Relaxed structures: Mn2Al3Si2

Films of Mn2Al3Si2 with (010) faces were cut to different thicknesses. Each has the bulk's composition, and bare surfaces. Indices refer to the conventional cell of the ordered crystal (Cm). The in-plane lattice was held at the bulk's, and all atoms relaxed.

The (010) surface of Mn2Al3Si2 (Cm), 4.5 Å film, spin-polarized, relaxed in PBEsol (doubtful):
21
Lattice="8.2354 -0.0004 0 -3.5203 7.4422 0 0 0 15.9818" pbc="T T F"
Al 4.718 5.428 6.272
Si 0.085 1.909 6.441
Si 1.884 0.241 6.496
Al 2.156 4.1 6.462
Mn -1.653 3.742 6.632
Al 2.501 6.784 6.646
Mn 0.132 5.853 6.658
Al 3.912 0.578 7.991
Al 6.335 1.63 7.991
Mn 1.874 2.127 7.991
Al 4.252 3.186 7.991
Si 0.225 3.874 7.991
Si -1.794 5.693 7.991
Mn 4.687 7.401 7.991
Mn -1.653 3.742 9.35
Mn 0.132 5.853 9.324
Al 2.501 6.784 9.335
Si 1.884 0.241 9.486
Si 0.085 1.909 9.541
Al 2.156 4.1 9.52
Al 4.718 5.428 9.71

The (010) surface of Mn2Al3Si2 (Cm), 6.0 Å film, spin-polarized, relaxed in PBEsol:
28
Lattice="8.2354 -0.0004 0 -3.5203 7.4422 0 0 0 17.4727" pbc="T T F"
Al 1.696 3.959 6.135
Al 5.031 5.667 6.135
Si 1.981 0.221 6.542
Si 0.031 1.963 6.542
Mn -1.575 3.773 6.548
Mn 0.066 5.853 6.548
Al 4.208 3.224 7.333
Al 2.519 6.402 7.333
Mn 0.069 0.002 7.923
Mn 1.943 2.181 7.923
Al 3.999 0.502 7.967
Al 6.249 1.682 7.966
Si 0.187 4.004 8.111
Si -1.696 5.621 8.111
Si 1.947 0.283 9.361
Si 0.064 1.9 9.362
Al 2.239 4.223 9.506
Al 4.489 5.403 9.507
Mn 0.182 5.902 9.549
Mn -1.691 3.724 9.55
Al 4.279 2.681 10.14
Al 2.448 6.945 10.139
Mn 0.185 0.052 10.925
Mn 1.827 2.132 10.924
Si 0.221 3.943 10.931
Si -1.729 5.684 10.931
Al 3.456 0.238 11.337
Al 6.791 1.946 11.338

The (010) surface of Mn2Al3Si2 (Cm), 6.0 Å film, spin-polarized, relaxed in r2SCAN (doubtful):
28
Lattice="8.2259 0.0049 0 -3.5114 7.4341 0 0 0 17.4727" pbc="T T F"
Al 1.809 3.909 6.122
Al 4.917 5.713 6.121
Mn -1.587 3.755 6.337
Mn 0.086 5.863 6.337
Si 1.87 0.3 6.417
Si 0.141 1.884 6.417
Al 4.26 3.288 7.435
Al 2.466 6.335 7.435
Al 3.946 0.574 7.847
Al 6.291 1.614 7.847
Mn 1.972 2.216 8.027
Mn -3.473 7.402 8.026
Si 0.226 3.982 8.078
Si -1.727 5.635 8.078
Si 1.982 0.265 9.394
Si 0.029 1.918 9.394
Mn -1.717 3.685 9.447
Mn 0.217 5.933 9.446
Al 2.19 4.291 9.625
Al 4.535 5.331 9.625
Al 4.222 2.618 10.038
Al 2.504 7.005 10.037
Mn 0.169 0.038 11.136
Mn 1.842 2.146 11.136
Si 0.114 4.017 11.055
Si -1.615 5.601 11.056
Al 3.565 0.192 11.351
Al 6.672 1.996 11.351

The (010) surface of Mn2Al3Si2 (Cm), 7.5 Å film, spin-polarized, relaxed in PBEsol:
35
Lattice="8.2354 -0.0004 0 -3.5203 7.4422 0 0 0 18.9636" pbc="T T F"
Al 1.598 3.892 6.075
Al 5.071 5.617 6.137
Si 1.945 0.221 6.535
Si -0.007 1.912 6.55
Mn 0.049 5.855 6.516
Mn -1.542 3.77 6.571
Al 2.524 6.521 6.876
Al 4.159 3.217 7.434
Al 3.967 0.51 7.938
Mn 1.891 2.139 7.918
Al 6.244 1.75 7.976
Mn 4.726 7.414 7.958
Si 0.24 3.983 8.113
Si -1.654 5.669 8.101
Si 1.927 0.316 9.482
Si 0.07 1.876 9.482
Mn -1.653 3.769 9.482
Al 2.366 4.023 9.482
Al 4.573 5.33 9.482
Mn 0.256 5.907 9.482
Al 2.597 6.938 9.482
Si 0.24 3.983 10.851
Si -1.654 5.669 10.863
Al 3.967 0.51 11.026
Al 6.244 1.75 10.988
Mn 1.891 2.139 11.045
Mn 4.726 7.414 11.006
Al 4.159 3.217 11.529
Al 2.524 6.521 12.087
Si 1.945 0.221 12.428
Si -0.007 1.912 12.414
Mn -1.542 3.77 12.392
Mn 0.049 5.855 12.448
Al 5.071 5.617 12.826
Al 1.598 3.892 12.888

The (010) surface of Mn2Al3Si2 (Cm), 7.5 Å film, spin-polarized, relaxed in r2SCAN (doubtful):
35
Lattice="8.2259 0.0049 0 -3.5114 7.4341 0 0 0 18.9636" pbc="T T F"
Al 4.862 5.583 6.129
Al 1.967 3.949 6.276
Mn 0.096 5.822 6.307
Si 1.867 0.25 6.433
Si 0.126 1.948 6.392
Mn -1.637 3.728 6.374
Al 2.519 6.642 6.83
Al 4.247 3.203 7.74
Al 3.92 0.513 7.88
Al 6.319 1.688 7.887
Mn 4.722 7.415 7.927
Mn 1.904 2.133 7.95
Si 0.163 3.908 8.039
Si -1.683 5.664 8.017
Si 1.914 0.272 9.482
Si 0.078 1.855 9.482
Mn -1.743 3.72 9.482
Al 2.237 4.112 9.482
Al 4.56 5.386 9.482
Mn 0.205 5.867 9.482
Al 2.532 6.936 9.482
Si 0.163 3.908 10.925
Si -1.683 5.664 10.947
Mn 1.904 2.133 11.013
Mn 4.722 7.415 11.037
Al 3.92 0.513 11.084
Al 6.319 1.688 11.077
Al 4.247 3.203 11.223
Al 2.519 6.642 12.134
Si 1.867 0.25 12.531
Si 0.126 1.948 12.572
Mn -1.637 3.728 12.589
Al 1.967 3.949 12.688
Mn 0.096 5.822 12.657
Al 4.862 5.583 12.835
